Relaxed structures: Li3La

In Li3La, every Li atom was replaced by In or Au. Each began in the structure of Li3La, and the atoms and the lattice relaxed within its symmetry.

Li3La (P4/mmm), unstable to distortion according to a learned potential, relaxed in PBE (VASP):
{"group": "P4/mmm", "cell": {"a": 4.473, "c": 5.368}, "sites": [["La", "1a", 0, 0, 0], ["Li", "1c", 0.5, 0.5, 0], ["Li", "2e", 0, 0.5, 0.5]]}

Li3La (P4/mmm), unstable to distortion according to a learned potential, relaxed in r2SCAN (VASP):
{"group": "P4/mmm", "cell": {"a": 4.529, "c": 5.423}, "sites": [["La", "1a", 0, 0, 0], ["Li", "1c", 0.5, 0.5, 0], ["Li", "2e", 0, 0.5, 0.5]]}

Au3La (P4/mmm), unstable to distortion according to a learned potential, relaxed in r2SCAN (VASP) (doubtful: the k-mesh, or the interpolation on it, may be too coarse):
{"group": "P4/mmm", "cell": {"a": 4.441, "c": 4.579}, "sites": [["Au", "1c", 0.5, 0.5, 0], ["Au", "2e", 0, 0.5, 0.5], ["La", "1a", 0, 0, 0]]}

Au3La (P4/mmm), unstable to distortion according to a learned potential, relaxed in PBEsol (SIESTA) (doubtful: the k-mesh, or the interpolation on it, may be too coarse):
{"group": "P4/mmm", "cell": {"a": 4.358, "c": 4.528}, "sites": [["Au", "1c", 0.5, 0.5, 0], ["Au", "2e", 0, 0.5, 0.5], ["La", "1a", 0, 0, 0]]}

In3La (P4/mmm), held on the lattice of Li3La, relaxed in PBE (VASP):
{"group": "P4/mmm", "cell": {"a": 4.473, "c": 5.369}, "sites": [["In", "1c", 0.5, 0.5, 0], ["In", "2e", 0, 0.5, 0.5], ["La", "1a", 0, 0, 0]]}

In3La (P4/mmm), held on the lattice of Li3La, relaxed in r2SCAN (VASP):
{"group": "P4/mmm", "cell": {"a": 4.529, "c": 5.424}, "sites": [["In", "1c", 0.5, 0.5, 0], ["In", "2e", 0, 0.5, 0.5], ["La", "1a", 0, 0, 0]]}

In3La (P4/mmm), held on the lattice of Li3La, relaxed in PBEsol (SIESTA):
{"group": "P4/mmm", "cell": {"a": 4.433, "c": 5.287}, "sites": [["In", "1c", 0.5, 0.5, 0], ["In", "2e", 0, 0.5, 0.5], ["La", "1a", 0, 0, 0]]}
